Relaxed structures: YCuO2

In YCuO2, one Y atom in 8 was replaced by Ru or Sb. All runs used one cell of 32 atoms, in which the atoms and the lattice relaxed.

YCuO2 (P63/mmc), relaxed in LDA (SIESTA):
{"group": "P6_3/mmc", "cell": {"a": 3.484, "c": 11.212}, "sites": [["Cu", "2c", "1/3", "2/3", 0.25], ["O", "4f", "1/3", "2/3", 0.0898], ["Y", "2a", 0, 0, 0]]}

Ru substituting for Y in YCuO2 (P63/mmc), 1 in 8, spin-polarized, relaxed in r2SCAN (our DFT code):
{"group": "P-3m1", "cell": {"a": 6.968, "c": 11.322}, "sites": [["Cu", "2d", "1/3", "2/3", 0.7515], ["Cu", "6i", 0.1534, 0.3068, 0.2474], ["O", "2d", "1/3", "2/3", 0.5918], ["O", "2d", "1/3", "2/3", 0.9115], ["O", "6i", 0.1572, 0.3145, 0.088], ["O", "6i", 0.1664, 0.3327, 0.4071], ["Ru", "1a", 0, 0, 0], ["Y", "1b", 0, 0, 0.5], ["Y", "3e", 0, 0.5, 0], ["Y", "3f", 0, 0.5, 0.5]]}

Ru substituting for Y in YCuO2 (P63/mmc), 1 in 8, spin-polarized, relaxed in PBEsol (our DFT code):
{"group": "P-3m1", "cell": {"a": 6.923, "c": 11.246}, "sites": [["Cu", "2d", "1/3", "2/3", 0.7518], ["Cu", "6i", 0.1539, 0.3078, 0.2472], ["O", "2d", "1/3", "2/3", 0.5918], ["O", "2d", "1/3", "2/3", 0.9123], ["O", "6i", 0.1555, 0.311, 0.0874], ["O", "6i", 0.1665, 0.3329, 0.4072], ["Ru", "1a", 0, 0, 0], ["Y", "1b", 0, 0, 0.5], ["Y", "3e", 0, 0.5, 0], ["Y", "3f", 0, 0.5, 0.5]]}

Sb substituting for Y in YCuO2 (P63/mmc), 1 in 8, relaxed in r2SCAN (our DFT code):
{"group": "P-3m1", "cell": {"a": 7.074, "c": 11.356}, "sites": [["Cu", "2d", "1/3", "2/3", 0.7499], ["Cu", "6i", 0.1682, 0.3365, 0.2511], ["O", "2d", "1/3", "2/3", 0.5905], ["O", "2d", "1/3", "2/3", 0.9093], ["O", "6i", 0.1667, 0.3333, 0.4101], ["O", "6i", 0.1689, 0.3378, 0.0916], ["Sb", "1a", 0, 0, 0], ["Y", "1b", 0, 0, 0.5], ["Y", "3e", 0, 0.5, 0], ["Y", "3f", 0, 0.5, 0.5]]}

Sb substituting for Y in YCuO2 (P63/mmc), 1 in 8, relaxed in PBEsol (our DFT code):
{"group": "P-3m1", "cell": {"a": 7.04, "c": 11.284}, "sites": [["Cu", "2d", "1/3", "2/3", 0.7499], ["Cu", "6i", 0.1683, 0.3367, 0.2513], ["O", "2d", "1/3", "2/3", 0.5901], ["O", "2d", "1/3", "2/3", 0.9097], ["O", "6i", 0.1666, 0.3332, 0.4106], ["O", "6i", 0.1691, 0.3382, 0.0916], ["Sb", "1a", 0, 0, 0], ["Y", "1b", 0, 0, 0.5], ["Y", "3e", 0, 0.5, 0], ["Y", "3f", 0, 0.5, 0.5]]}

Sb substituting for Y in YCuO2 (P63/mmc), 1 in 8, relaxed in HSE06 (our DFT code):
{"group": "P-3m1", "cell": {"a": 7.061, "c": 11.411}, "sites": [["Cu", "2d", "1/3", "2/3", 0.7499], ["Cu", "6i", 0.1676, 0.3353, 0.251], ["O", "2d", "1/3", "2/3", 0.5903], ["O", "2d", "1/3", "2/3", 0.9095], ["O", "6i", 0.1667, 0.3334, 0.4103], ["O", "6i", 0.1687, 0.3375, 0.0913], ["Sb", "1a", 0, 0, 0], ["Y", "1b", 0, 0, 0.5], ["Y", "3e", 0, 0.5, 0], ["Y", "3f", 0, 0.5, 0.5]]}

Sb substituting for Y in YCuO2 (P63/mmc), 1 in 8, relaxed in LDA (SIESTA):
{"group": "P-3m1", "cell": {"a": 6.985, "c": 11.246}, "sites": [["Cu", "2d", "1/3", "2/3", 0.7498], ["Cu", "6i", 0.1696, 0.3393, 0.2516], ["O", "2d", "1/3", "2/3", 0.5898], ["O", "2d", "1/3", "2/3", 0.9099], ["O", "6i", 0.1666, 0.3333, 0.411], ["O", "6i", 0.1704, 0.3409, 0.0918], ["Sb", "1a", 0, 0, 0], ["Y", "1b", 0, 0, 0.5], ["Y", "3e", 0, 0.5, 0], ["Y", "3f", 0, 0.5, 0.5]]}
